Relaxed structures from a DFT study of Cl on Te's site in As2Te3 (C2/m)

They can include metastable forms and reference structures, such as a clean host or a free molecule. Learned potentials proposed many of the starting structures, and made any amorphous part.

A periodic cell (As20ClTe29, charge +1), relaxed in r2SCAN+rVV10:
50
Lattice="-0.8559 0 9.9521 7.3066 -10.0542 0.0239 7.3066 10.0542 0.0239" pbc="T T T"
Te 5.368 -6.07 0.338
Te 5.37 6.068 0.336
Te 5.457 -2.045 0.359
Te 12.645 0.004 0.384
Te 5.457 2.047 0.361
As 10.132 -3.964 1.347
As 10.13 3.965 1.346
As 2.997 -2.118 1.496
As 10.131 0 1.451
As 2.998 2.117 1.5
Te 7.449 -4.058 2.741
Te 7.445 4.058 2.736
Te 7.5 -8.048 2.775
Te 7.419 -0.001 2.76
Te 7.498 8.051 2.771
Te 3.675 -3.999 3.327
Te 3.679 4.001 3.327
Te 10.922 -2.026 3.382
Te 3.708 -0.001 3.429
Te 10.917 2.029 3.383
As 8.458 -6.045 4.242
As 8.445 -2.027 4.22
As 1.228 -0.001 4.243
As 8.439 2.025 4.218
As 8.45 6.046 4.236
As 5.311 -6.074 5.785
As 5.21 -2.049 5.762
As 12.636 0.001 5.806
As 5.208 2.052 5.762
As 5.309 6.079 5.782
Te 10.112 -4.028 6.581
Te 2.771 -2.017 6.622
Te 10.14 0 6.553
Te 2.768 2.018 6.623
Te 10.113 4.031 6.58
Te 6.275 -4.045 7.245
Te 6.274 4.048 7.242
Te 6.288 -8.081 7.322
Te 6.178 0 7.289
Te 6.287 8.082 7.323
As 3.564 -4.058 8.526
As 3.565 4.055 8.526
As 10.879 -1.979 8.584
As 3.711 0.001 8.579
As 10.877 1.98 8.581
Te 8.382 -6.065 9.637
Te 8.338 -2 9.594
Cl 1.293 0.001 9.553
Te 8.337 2.001 9.595
Te 8.382 6.064 9.634

A periodic cell (As20ClTe29, charge -1), relaxed in r2SCAN+rVV10:
50
Lattice="-0.8559 0 9.9521 7.3066 -10.0542 0.0239 7.3066 10.0542 0.0239" pbc="T T T"
Te 5.365 -6.067 0.379
Te 5.404 -1.997 0.389
Te 12.674 -0.005 0.419
Te 5.408 2.044 0.396
Te 5.363 6.063 0.405
As 10.083 -3.965 1.316
As 10.084 3.954 1.31
As 2.919 -2.13 1.522
As 10.141 -0.013 1.452
As 2.918 2.141 1.487
Te 7.295 -4.003 2.618
Te 7.355 0.028 2.697
Te 7.339 4.008 2.698
Te 7.38 -8.089 2.76
Te 7.411 8.075 2.807
Te 3.485 4.012 3.34
Te 3.548 -4.002 3.355
Te 10.78 -2.041 3.422
Te 3.639 0.025 3.439
Te 10.837 2.021 3.396
As 8.23 -5.977 4.121
As 8.256 -2.029 4.119
As 1.146 0.023 4.222
As 8.334 2.019 4.158
As 8.306 5.992 4.176
As 5.376 -6.043 5.837
As 5.259 -2.053 5.774
As 12.73 -0.005 5.838
As 5.34 2.067 5.812
As 5.428 6.04 5.861
Te 10.22 -4.025 6.585
Te 2.81 -2.005 6.617
Te 10.226 -0.009 6.571
Te 2.866 2.049 6.59
Te 10.185 4.029 6.597
Te 6.371 -8.063 7.305
Te 6.333 -4.007 7.266
Te 6.24 -0.016 7.267
Te 6.371 4.029 7.333
Te 6.388 8.081 7.33
As 3.634 0.008 8.494
As 3.613 -4.042 8.61
As 10.919 -1.999 8.592
As 10.915 1.963 8.575
As 3.623 4.045 8.583
Cl 1.284 0.01 9.381
Te 8.351 -1.995 9.542
Te 8.375 -6.064 9.595
Te 8.346 1.979 9.554
Te 8.371 6.078 9.626

A periodic cell (As20ClTe29, charge +1), relaxed in r2SCAN+rVV10:
50
Lattice="-0.8559 0 9.9521 7.3066 -10.0542 0.0239 7.3066 10.0542 0.0239" pbc="T T T"
Te 5.424 -6.037 0.38
Te 5.395 -2.028 0.363
Te 12.695 -0.001 0.39
Te 5.401 2.028 0.364
Te 5.423 6.036 0.376
As 2.826 -2.104 1.235
As 2.833 2.104 1.234
As 10.154 -0.001 1.414
As 10.231 -4.006 1.508
As 10.23 4.006 1.508
Te 7.421 -8.041 2.721
Te 7.464 -0.001 2.742
Te 7.416 8.042 2.721
Te 7.496 -4.031 2.766
Te 7.496 4.025 2.766
Te 3.656 -3.963 3.368
Te 10.945 -2.02 3.43
Te 10.943 2.018 3.43
Te 3.658 3.96 3.364
Cl 3.207 -0.001 3.544
As 8.501 -6.056 4.236
As 8.459 -2.002 4.246
As 1.011 0 4.177
As 8.458 1.996 4.248
As 8.497 6.053 4.233
As 5.299 -6.041 5.754
As 5.356 -1.992 5.797
As 12.567 0 5.79
As 5.356 1.99 5.795
As 5.301 6.044 5.753
Te 10.136 -4.048 6.627
Te 2.879 -2.003 6.589
Te 10.084 -0.001 6.634
Te 2.879 2.001 6.585
Te 10.134 4.046 6.627
Te 6.292 -8.049 7.233
Te 6.295 8.048 7.234
Te 6.319 -4.052 7.277
Te 6.329 -0.002 7.328
Te 6.318 4.049 7.273
As 3.632 -4.049 8.511
As 3.634 4.047 8.509
As 10.91 -2.006 8.619
As 3.626 -0.001 8.567
As 10.909 2.008 8.622
Te 1.057 -0.003 9.506
Te 8.369 -6.023 9.595
Te 8.366 6.022 9.594
Te 8.39 -2.035 9.668
Te 8.388 2.032 9.671

A periodic cell (As20ClTe29, charge -1), relaxed in r2SCAN+rVV10:
50
Lattice="-0.8559 0 9.9521 7.3066 -10.0542 0.0239 7.3066 10.0542 0.0239" pbc="T T T"
Te 12.788 -0.003 0.299
Te 5.471 -5.94 0.382
Te 5.368 -1.964 0.416
Te 5.365 1.964 0.416
Te 5.475 5.937 0.381
As 10.314 -4.068 1.438
As 2.814 -1.979 1.408
As 10.315 -0.004 1.425
As 2.81 1.981 1.4
As 10.311 4.067 1.44
Te 7.327 -7.994 2.734
Te 7.335 7.996 2.739
Te 7.539 -3.963 2.844
Te 7.656 -0.001 2.887
Te 7.542 3.962 2.852
Cl 3.557 -0.004 3.203
Te 11.167 -2.056 3.437
Te 11.17 2.05 3.442
Te 3.664 -3.918 3.46
Te 3.66 3.915 3.459
As 8.471 -6.04 4.252
As 8.69 -2.016 4.326
As 8.693 2.009 4.332
As 8.477 6.039 4.258
As 0.37 0.002 4.364
As 12.643 0.003 5.407
As 5.158 -6.003 5.664
As 5.167 6 5.663
As 5.191 -1.967 5.758
As 5.195 1.96 5.757
Te 2.734 -1.98 6.64
Te 2.738 1.975 6.635
Te 10.036 -4.066 6.65
Te 10.028 4.06 6.655
Te 9.829 -0.002 6.823
Te 6.226 -8.043 7.023
Te 6.231 8.04 7.02
Te 6.239 -4 7.199
Te 6.242 3.996 7.199
Te 6.149 -0.004 7.339
As 10.885 -1.916 8.438
As 10.876 1.912 8.439
As 3.525 -0.002 8.548
As 3.667 -3.97 8.629
As 3.667 3.968 8.622
Te 0.972 -0.002 9.609
Te 8.407 -6.054 9.685
Te 8.457 -2.038 9.746
Te 8.408 6.05 9.692
Te 8.45 2.032 9.75

A periodic cell (As20ClTe29, atomic moments summing to 0.6 μB), relaxed in r2SCAN+rVV10:
50
Lattice="-0.8559 0 9.9521 7.3066 -10.0542 0.0239 7.3066 10.0542 0.0239" pbc="T T T"
Te 12.777 -0.003 0.304
Te 5.438 -5.968 0.352
Te 5.354 -1.986 0.411
Te 5.354 1.986 0.412
Te 5.442 5.964 0.353
As 2.811 -1.992 1.408
As 10.29 -0.004 1.448
As 2.81 1.995 1.399
As 10.281 -4.067 1.45
As 10.278 4.065 1.454
Te 7.31 -8.034 2.736
Te 7.316 8.031 2.744
Te 7.523 -3.984 2.802
Te 7.622 -0.003 2.833
Te 7.528 3.979 2.816
Cl 3.503 -0.004 3.228
Te 3.632 -3.923 3.436
Te 11.108 -2.049 3.439
Te 11.115 2.04 3.444
Te 3.625 3.918 3.433
As 8.444 -6.04 4.244
As 8.624 -2.014 4.298
As 8.631 2.002 4.305
As 8.454 6.033 4.255
As 0.373 0.001 4.384
As 12.583 0.004 5.586
As 5.189 -5.98 5.693
As 5.202 5.982 5.698
As 5.293 -1.954 5.777
As 5.3 1.95 5.778
Te 10.057 -4.076 6.632
Te 2.806 -1.969 6.587
Te 2.813 1.967 6.581
Te 10.046 4.072 6.636
Te 9.947 -0.002 6.738
Te 6.264 -8.018 7.074
Te 6.268 8.021 7.078
Te 6.267 -4.001 7.238
Te 6.272 3.997 7.243
Te 6.276 -0.003 7.36
As 10.9 -1.977 8.515
As 10.895 1.975 8.517
As 3.622 -3.961 8.574
As 3.539 -0.001 8.573
As 3.625 3.961 8.568
Te 1.003 -0.003 9.568
Te 8.393 -6.058 9.669
Te 8.437 -2.022 9.716
Te 8.435 2.018 9.719
Te 8.393 6.055 9.676

A periodic cell (As20ClTe29, charge +1), relaxed in r2SCAN+rVV10:
50
Lattice="-0.8559 0 9.9521 7.3066 -10.0542 0.0239 7.3066 10.0542 0.0239" pbc="T T T"
Te 5.444 -2.033 0.307
Te 5.46 2.021 0.291
Te 5.414 -6.055 0.379
Te 5.415 6.056 0.373
Te 12.705 0.007 0.473
As 10.158 -3.89 1.321
As 10.152 3.894 1.331
As 2.98 -2.012 1.383
As 2.985 1.997 1.352
As 10.193 0.003 1.512
Te 7.571 -8.036 2.84
Te 7.527 -4.068 2.84
Te 7.472 -0.007 2.798
Te 7.52 4.06 2.835
Te 7.562 8.037 2.837
Te 10.974 -1.978 3.43
Te 3.769 -0.002 3.386
Te 10.961 1.978 3.437
Te 3.807 -4.054 3.531
Te 3.826 4.07 3.527
As 8.554 -6.052 4.338
As 8.507 -2.012 4.294
As 1.294 -0.003 4.289
As 8.493 2.004 4.294
As 8.546 6.049 4.333
As 4.87 2.305 5.336
As 4.893 -2.251 5.378
As 5.222 -6.105 5.761
As 12.624 0.009 5.843
As 5.215 6.125 5.758
Te 2.616 -2.05 6.645
Te 2.623 2.047 6.64
Te 10.052 -3.957 6.676
Te 10.144 0.001 6.679
Te 10.056 3.962 6.669
Te 6.17 -3.997 7.038
Cl 6.014 -0.137 6.953
Te 6.173 4.007 7.021
Te 6.254 8.061 7.349
Te 6.254 -8.047 7.353
As 3.64 -0.023 8.421
As 3.632 -4.069 8.58
As 10.932 -1.959 8.61
As 10.93 1.975 8.611
As 3.641 4.062 8.572
Te 8.353 -1.975 9.623
Te 1.198 -0.006 9.622
Te 8.354 1.978 9.627
Te 8.416 -6.018 9.662
Te 8.408 6.014 9.675

A periodic cell (As20ClTe29, charge -1), relaxed in r2SCAN+rVV10:
50
Lattice="-0.8559 0 9.9521 7.3066 -10.0542 0.0239 7.3066 10.0542 0.0239" pbc="T T T"
Te 5.436 2.064 0.342
Te 5.367 -6.051 0.386
Te 5.431 -2.042 0.367
Te 5.363 6.083 0.414
Te 12.616 -0.009 0.462
As 10.129 -4.043 1.427
As 2.951 2.065 1.353
As 10.092 3.945 1.354
As 2.995 -1.964 1.451
As 10.082 -0.058 1.527
Te 7.496 -8.121 2.686
Te 7.436 -4.024 2.82
Te 7.401 0.032 2.82
Te 7.487 4.124 2.805
Te 7.506 8.086 2.797
Te 10.865 -2 3.43
Te 3.7 0.06 3.406
Te 10.873 1.997 3.425
Te 3.673 4.048 3.381
Te 3.723 -4.024 3.488
As 8.482 -6.117 4.19
As 1.207 0.039 4.209
As 8.4 -2.041 4.28
As 8.395 2.058 4.255
As 8.483 6.091 4.286
As 5.044 -2.258 5.501
As 5.406 2.326 5.691
As 5.241 -6.139 5.799
As 12.553 0.049 5.862
As 5.347 6.19 5.867
Te 10.143 -3.98 6.584
Te 2.685 -2.026 6.623
Te 10.063 0.022 6.648
Te 2.97 2.052 6.559
Te 10.055 3.998 6.639
Cl 6.207 -0.613 6.995
Te 6.218 -4.052 7.093
Te 6.32 4.101 7.269
Te 6.265 -8.062 7.353
Te 6.254 8.156 7.383
As 3.626 -0.035 8.447
As 3.57 -4.068 8.601
As 10.802 -1.994 8.635
As 10.846 1.96 8.645
As 3.636 4.036 8.563
Te 8.377 -6.003 9.568
Te 8.273 -2.009 9.644
Te 1.222 0.008 9.557
Te 8.294 2.005 9.636
Te 8.362 6.065 9.667

A periodic cell (As20ClTe29, charge -1), relaxed in r2SCAN+rVV10:
50
Lattice="-0.8559 0 9.9521 7.3066 -10.0542 0.0239 7.3066 10.0542 0.0239" pbc="T T T"
Te 5.354 -6.059 0.388
Te 5.441 -2.011 0.413
Te 12.651 0.002 0.425
Te 5.442 2.017 0.412
Te 5.357 6.064 0.386
As 10.067 -3.979 1.312
As 10.064 3.983 1.312
As 2.967 -2.094 1.515
As 10.127 0.003 1.5
As 2.967 2.098 1.514
Te 7.339 -8.038 2.684
Te 7.303 -4.02 2.657
Te 7.336 -0.001 2.725
Te 7.295 4.016 2.653
Te 7.336 8.041 2.686
Te 3.529 -3.972 3.356
Te 10.808 -2.048 3.41
Te 10.804 2.05 3.411
Te 3.535 3.974 3.358
Te 3.555 -0.002 3.492
As 8.281 -6.024 4.125
As 1.017 0.005 4.126
As 8.274 6.031 4.121
As 8.294 -2.037 4.153
As 8.288 2.047 4.152
As 12.711 -0.003 5.827
As 5.444 -6.05 5.876
As 5.459 -2.108 5.859
As 5.46 2.103 5.86
As 5.443 6.047 5.877
Te 10.234 -4.045 6.606
Te 2.965 -2.016 6.573
Te 10.212 0.001 6.574
Te 2.966 2.014 6.57
Te 10.234 4.047 6.607
Te 6.386 -8.097 7.335
Te 6.35 0.001 7.311
Te 6.385 8.098 7.337
Te 6.412 -4.073 7.391
Te 6.412 4.076 7.392
As 3.702 -0.001 8.458
As 3.627 -4.041 8.589
As 10.924 -1.968 8.601
As 10.923 1.964 8.603
As 3.628 4.04 8.589
Cl 1.337 -0.003 9.308
Te 8.393 -6.102 9.599
Te 8.349 -1.99 9.583
Te 8.347 1.987 9.582
Te 8.392 6.098 9.601

A periodic cell (As20ClTe29, charge +1), relaxed in HSE06:
50
Lattice="-0.8559 0 9.9521 7.3066 -10.0542 0.0239 7.3066 10.0542 0.0239" pbc="T T T"
Te 5.352 -6.079 0.324
Te 5.438 -2.052 0.335
Te 5.438 2.055 0.334
Te 5.354 6.082 0.324
Te 12.617 0.003 0.375
As 10.148 -3.95 1.337
As 10.146 3.951 1.337
As 3.014 -2.147 1.501
As 10.143 0.001 1.455
As 3.015 2.147 1.504
Te 7.47 -4.049 2.725
Te 7.44 0 2.738
Te 7.465 4.048 2.72
Te 7.508 -8.043 2.793
Te 7.506 8.045 2.788
Te 3.668 -3.995 3.319
Te 3.673 3.997 3.322
Te 10.914 -2.02 3.373
Te 3.704 -0.001 3.428
Te 10.909 2.021 3.375
As 8.478 -6.037 4.222
As 8.45 -2.025 4.188
As 1.239 0 4.23
As 8.446 2.025 4.187
As 8.471 6.038 4.215
As 5.301 -6.069 5.805
As 5.209 -2.042 5.771
As 12.626 0.002 5.822
As 5.206 2.044 5.769
As 5.298 6.071 5.805
Te 10.121 -4.026 6.593
Te 2.787 -2.025 6.621
Te 10.153 0.002 6.571
Te 2.784 2.027 6.621
Te 10.123 4.029 6.592
Te 6.252 4.037 7.249
Te 6.263 -8.06 7.321
Te 6.253 -4.037 7.251
Te 6.142 0.001 7.307
Te 6.262 8.061 7.319
As 3.548 -4.071 8.517
As 3.548 4.071 8.518
As 10.868 -1.972 8.589
As 3.668 0 8.583
As 10.867 1.973 8.588
Te 8.351 -1.997 9.623
Cl 1.332 0 9.581
Te 8.351 1.996 9.622
Te 8.403 -6.041 9.655
Te 8.402 6.04 9.652

A periodic cell (As20ClTe29, net moment 1 μB), relaxed in HSE06:
50
Lattice="-0.8559 0 9.9521 7.3066 -10.0542 0.0239 7.3066 10.0542 0.0239" pbc="T T T"
Te 5.355 -6.082 0.379
Te 5.435 -2.047 0.387
Te 12.616 0.002 0.438
Te 5.436 2.049 0.388
Te 5.358 6.085 0.38
As 10.126 -3.954 1.328
As 10.124 3.954 1.329
As 2.993 -2.14 1.5
As 10.117 0 1.462
As 2.994 2.142 1.501
Te 7.366 -4.053 2.642
Te 7.335 -0.002 2.647
Te 7.364 4.051 2.643
Te 7.423 -8.055 2.727
Te 7.423 8.059 2.726
Te 3.565 -3.986 3.346
Te 3.566 3.987 3.347
Te 10.778 -2.023 3.417
Te 10.777 2.021 3.417
Te 3.607 0 3.45
As 8.339 -6.029 4.132
As 8.276 -2.025 4.1
As 8.274 2.025 4.1
As 8.335 6.033 4.131
As 1.119 0.003 4.165
As 5.403 -6.071 5.874
As 5.352 -2.053 5.852
As 12.708 0 5.874
As 5.354 2.053 5.853
As 5.408 6.072 5.877
Te 10.215 -4.027 6.594
Te 2.906 -2.019 6.62
Te 10.217 0 6.571
Te 2.908 2.022 6.62
Te 10.211 4.029 6.593
Te 6.349 -4.054 7.324
Te 6.352 4.056 7.327
Te 6.353 -8.075 7.356
Te 6.276 0 7.352
Te 6.354 8.079 7.358
As 3.596 -4.071 8.542
As 3.599 4.071 8.543
As 10.908 -1.964 8.592
As 3.694 0 8.561
As 10.906 1.963 8.591
Cl 1.368 0 9.457
Te 8.423 -6.054 9.612
Te 8.373 -1.998 9.577
Te 8.372 1.997 9.578
Te 8.42 6.053 9.612

A periodic cell (As20ClTe29, charge -1), relaxed in HSE06:
50
Lattice="-0.8559 0 9.9521 7.3066 -10.0542 0.0239 7.3066 10.0542 0.0239" pbc="T T T"
Te 5.339 -6.06 0.391
Te 5.416 -2.035 0.417
Te 12.624 0.002 0.443
Te 5.418 2.039 0.417
Te 5.341 6.064 0.39
As 10.087 -3.969 1.303
As 10.085 3.974 1.3
As 2.963 -2.108 1.498
As 10.132 0.003 1.491
As 2.964 2.113 1.496
Te 7.331 -4.026 2.649
Te 7.327 4.022 2.645
Te 7.355 -8.045 2.697
Te 7.349 -0.002 2.712
Te 7.354 8.049 2.695
Te 3.5 -3.962 3.338
Te 3.505 3.963 3.34
Te 10.794 -2.038 3.397
Te 3.529 -0.001 3.445
Te 10.791 2.04 3.399
As 8.274 -6.02 4.106
As 8.293 -2.041 4.116
As 1.019 0.005 4.111
As 8.289 2.047 4.114
As 8.268 6.028 4.102
As 5.441 -6.048 5.899
As 5.457 -2.096 5.888
As 12.705 -0.002 5.86
As 5.458 2.09 5.888
As 5.44 6.045 5.898
Te 10.247 -4.044 6.611
Te 2.985 -2.013 6.592
Te 10.224 0.001 6.607
Te 2.986 2.012 6.591
Te 10.248 4.045 6.611
Te 6.369 -8.087 7.33
Te 6.328 0.001 7.335
Te 6.367 8.089 7.33
Te 6.404 -4.068 7.392
Te 6.404 4.071 7.391
As 3.698 -0.002 8.49
As 3.618 -4.052 8.592
As 10.912 -1.975 8.609
As 10.913 1.972 8.61
As 3.621 4.05 8.593
Cl 1.372 -0.001 9.316
Te 8.413 -6.069 9.592
Te 8.377 -1.994 9.583
Te 8.378 1.991 9.582
Te 8.411 6.067 9.591

A periodic cell (As20ClTe29, charge +1), relaxed in DD-RSH-CAM:
50
Lattice="-0.8559 0 9.9521 7.3066 -10.0542 0.0239 7.3066 10.0542 0.0239" pbc="T T T"
Te 5.36 -6.08 0.331
Te 5.454 -2.048 0.344
Te 5.455 2.05 0.344
Te 5.363 6.085 0.332
Te 12.619 0.002 0.387
As 10.134 -3.971 1.351
As 10.133 3.971 1.351
As 2.998 -2.141 1.506
As 10.127 0 1.452
As 3 2.141 1.508
Te 7.461 -4.048 2.723
Te 7.444 0 2.741
Te 7.456 4.046 2.719
Te 7.503 -8.045 2.781
Te 7.499 8.048 2.775
Te 3.681 -3.995 3.331
Te 3.684 3.996 3.333
Te 10.921 -2.024 3.37
Te 3.721 0 3.435
Te 10.914 2.025 3.373
As 8.473 -6.038 4.232
As 8.451 -2.029 4.208
As 1.238 -0.001 4.237
As 8.445 2.027 4.208
As 8.465 6.04 4.225
As 5.304 -6.068 5.789
As 5.208 -2.049 5.755
As 12.632 0.002 5.817
As 5.206 2.052 5.751
As 5.301 6.071 5.79
Te 10.111 -4.026 6.586
Te 2.777 -2.021 6.615
Te 10.139 0.001 6.553
Te 2.776 2.023 6.615
Te 10.114 4.029 6.585
Te 6.274 -8.056 7.324
Te 6.26 -4.038 7.256
Te 6.148 0.001 7.3
Te 6.258 4.038 7.254
Te 6.274 8.058 7.323
As 3.56 -4.064 8.524
As 3.56 4.065 8.526
As 10.877 -1.972 8.579
As 3.691 0 8.573
As 10.876 1.972 8.578
Te 8.383 -6.047 9.642
Te 8.344 -2.003 9.62
Cl 1.328 0 9.59
Te 8.344 2.003 9.619
Te 8.381 6.046 9.638

A periodic cell (As20ClTe29, net moment 1 μB), relaxed in DD-RSH-CAM:
50
Lattice="-0.8559 0 9.9521 7.3066 -10.0542 0.0239 7.3066 10.0542 0.0239" pbc="T T T"
Te 5.364 -6.087 0.378
Te 5.46 -2.055 0.391
Te 12.618 0.002 0.426
Te 5.461 2.057 0.393
Te 5.367 6.091 0.379
As 10.118 -3.971 1.344
As 10.116 3.972 1.344
As 2.986 -2.124 1.503
As 10.1 0 1.452
As 2.989 2.125 1.504
Te 7.346 -4.056 2.625
Te 7.321 -0.001 2.644
Te 7.343 4.054 2.626
Te 7.424 -8.064 2.709
Te 7.424 8.067 2.709
Te 3.559 -3.994 3.354
Te 10.778 -2.026 3.411
Te 10.777 2.025 3.411
Te 3.562 3.996 3.355
Te 3.639 0 3.464
As 8.264 -2.03 4.115
As 8.263 2.03 4.115
As 8.309 6.032 4.15
As 8.313 -6.028 4.152
As 1.131 0.003 4.175
As 5.412 -6.072 5.848
As 5.349 -2.056 5.837
As 5.351 2.056 5.84
As 12.73 -0.001 5.851
As 5.419 6.074 5.851
Te 10.211 -4.026 6.597
Te 2.89 -2.025 6.625
Te 10.228 0 6.562
Te 2.891 2.028 6.625
Te 10.205 4.028 6.596
Te 6.362 -4.053 7.324
Te 6.275 0 7.345
Te 6.365 4.055 7.327
Te 6.356 -8.079 7.365
Te 6.357 8.084 7.369
As 3.616 -4.068 8.549
As 10.899 -1.974 8.582
As 3.725 0 8.565
As 10.898 1.973 8.582
As 3.62 4.068 8.551
Cl 1.383 0 9.485
Te 8.42 -6.071 9.618
Te 8.357 -2.011 9.577
Te 8.356 2.008 9.578
Te 8.417 6.07 9.619

A periodic cell (As20ClTe29, charge -1), relaxed in DD-RSH-CAM:
50
Lattice="-0.8559 0 9.9521 7.3066 -10.0542 0.0239 7.3066 10.0542 0.0239" pbc="T T T"
Te 5.351 -6.057 0.398
Te 5.428 -2.032 0.422
Te 5.43 2.036 0.422
Te 5.353 6.062 0.398
Te 12.633 0.002 0.452
As 10.077 -3.977 1.316
As 10.075 3.981 1.314
As 2.947 -2.101 1.502
As 10.117 0.003 1.494
As 2.948 2.106 1.5
Te 7.315 -4.022 2.643
Te 7.311 4.018 2.639
Te 7.347 -8.044 2.688
Te 7.336 -0.002 2.71
Te 7.346 8.048 2.686
Te 3.501 -3.967 3.348
Te 3.505 3.968 3.35
Te 10.796 -2.044 3.411
Te 10.793 2.047 3.412
Te 3.53 -0.001 3.466
As 8.256 -6.015 4.117
As 8.28 -2.042 4.129
As 1.004 0.005 4.12
As 8.276 2.049 4.127
As 8.249 6.024 4.113
As 12.722 -0.002 5.845
As 5.453 -6.046 5.888
As 5.467 -2.098 5.874
As 5.468 2.092 5.874
As 5.452 6.043 5.887
Te 10.243 -4.042 6.601
Te 2.984 -2.015 6.577
Te 10.228 0.001 6.588
Te 2.984 2.014 6.576
Te 10.244 4.043 6.601
Te 6.383 -8.085 7.335
Te 6.344 0.001 7.336
Te 6.381 8.086 7.334
Te 6.418 -4.065 7.401
Te 6.419 4.068 7.4
As 3.713 -0.001 8.485
As 3.63 -4.048 8.585
As 10.923 -1.976 8.602
As 10.924 1.974 8.602
As 3.632 4.047 8.586
Cl 1.373 -0.001 9.314
Te 8.402 -6.076 9.587
Te 8.367 -1.993 9.578
Te 8.368 1.99 9.577
Te 8.399 6.074 9.585
